Relaxed structures: InAuCu2Sn8

In InAuCu2Sn8, every Au atom was replaced by Co, Ni, Pd or Ag. Each began in the structure of InAuCu2Sn8, and the atoms and the lattice relaxed within its symmetry.

InAuCu2Sn8 (I4/mmm), relaxed in HSE12s:
{"group": "I4/mmm", "cell": {"a": 6.603, "c": 13.885}, "sites": [["Au", "2a", 0, 0, 0], ["Cu", "4d", 0, 0.5, 0.25], ["In", "2b", 0, 0, 0.5], ["Sn", "16m", 0.2418, 0.2418, 0.1349]]}

InCoCu2Sn8 (I4/mmm), relaxed in PBEsol:
{"group": "I4/mmm", "cell": {"a": 6.589, "c": 12.693}, "sites": [["Co", "2a", 0, 0, 0], ["Cu", "4d", 0, 0.5, 0.25], ["In", "2b", 0, 0, 0.5], ["Sn", "16m", 0.2321, 0.2321, 0.128]]}

InCoCu2Sn8 (I4/mmm), relaxed in r2SCAN+rVV10:
{"group": "I4/mmm", "cell": {"a": 6.616, "c": 12.636}, "sites": [["Co", "2a", 0, 0, 0], ["Cu", "4d", 0, 0.5, 0.25], ["In", "2b", 0, 0, 0.5], ["Sn", "16m", 0.2314, 0.2314, 0.1279]]}

InCoCu2Sn8 (I4/mmm), relaxed in HSE12s:
{"group": "I4/mmm", "cell": {"a": 6.679, "c": 12.657}, "sites": [["Co", "2a", 0, 0, 0], ["Cu", "4d", 0, 0.5, 0.25], ["In", "2b", 0, 0, 0.5], ["Sn", "16m", 0.2292, 0.2292, 0.1268]]}

InNiCu2Sn8 (I4/mmm), relaxed in PBEsol:
{"group": "I4/mmm", "cell": {"a": 6.605, "c": 12.772}, "sites": [["Cu", "4d", 0, 0.5, 0.25], ["In", "2b", 0, 0, 0.5], ["Ni", "2a", 0, 0, 0], ["Sn", "16m", 0.2329, 0.2329, 0.1289]]}

InNiCu2Sn8 (I4/mmm), relaxed in r2SCAN+rVV10:
{"group": "I4/mmm", "cell": {"a": 6.623, "c": 12.747}, "sites": [["Cu", "4d", 0, 0.5, 0.25], ["In", "2b", 0, 0, 0.5], ["Ni", "2a", 0, 0, 0], ["Sn", "16m", 0.2322, 0.2322, 0.1287]]}

InNiCu2Sn8 (I4/mmm), relaxed in HSE12s:
{"group": "I4/mmm", "cell": {"a": 6.682, "c": 12.823}, "sites": [["Cu", "4d", 0, 0.5, 0.25], ["In", "2b", 0, 0, 0.5], ["Ni", "2a", 0, 0, 0], ["Sn", "16m", 0.2307, 0.2307, 0.1277]]}

InPdCu2Sn8 (I4/mmm), relaxed in PBEsol:
{"group": "I4/mmm", "cell": {"a": 6.598, "c": 13.141}, "sites": [["Cu", "4d", 0, 0.5, 0.25], ["In", "2b", 0, 0, 0.5], ["Pd", "2a", 0, 0, 0], ["Sn", "16m", 0.2381, 0.2381, 0.1323]]}

InPdCu2Sn8 (I4/mmm), relaxed in r2SCAN+rVV10:
{"group": "I4/mmm", "cell": {"a": 6.612, "c": 13.143}, "sites": [["Cu", "4d", 0, 0.5, 0.25], ["In", "2b", 0, 0, 0.5], ["Pd", "2a", 0, 0, 0], ["Sn", "16m", 0.2376, 0.2376, 0.1323]]}

InPdCu2Sn8 (I4/mmm), relaxed in HSE12s:
{"group": "I4/mmm", "cell": {"a": 6.677, "c": 13.198}, "sites": [["Cu", "4d", 0, 0.5, 0.25], ["In", "2b", 0, 0, 0.5], ["Pd", "2a", 0, 0, 0], ["Sn", "16m", 0.2365, 0.2365, 0.1315]]}

InAgCu2Sn8 (I4/mmm), relaxed in PBEsol:
{"group": "I4/mmm", "cell": {"a": 6.504, "c": 13.905}, "sites": [["Ag", "2a", 0, 0, 0], ["Cu", "4d", 0, 0.5, 0.25], ["In", "2b", 0, 0, 0.5], ["Sn", "16m", 0.2437, 0.2437, 0.1368]]}

InAgCu2Sn8 (I4/mmm), relaxed in r2SCAN+rVV10:
{"group": "I4/mmm", "cell": {"a": 6.504, "c": 13.991}, "sites": [["Ag", "2a", 0, 0, 0], ["Cu", "4d", 0, 0.5, 0.25], ["In", "2b", 0, 0, 0.5], ["Sn", "16m", 0.2438, 0.2438, 0.1374]]}

InAgCu2Sn8 (I4/mmm), relaxed in HSE12s:
{"group": "I4/mmm", "cell": {"a": 6.563, "c": 14.123}, "sites": [["Ag", "2a", 0, 0, 0], ["Cu", "4d", 0, 0.5, 0.25], ["In", "2b", 0, 0, 0.5], ["Sn", "16m", 0.2439, 0.2439, 0.1374]]}

InAgCu2Sn8 (I4/mmm), relaxed in HSE06:
{"group": "I4/mmm", "cell": {"a": 6.559, "c": 14.102}, "sites": [["Ag", "2a", 0, 0, 0], ["Cu", "4d", 0, 0.5, 0.25], ["In", "2b", 0, 0, 0.5], ["Sn", "16m", 0.2439, 0.2439, 0.1373]]}
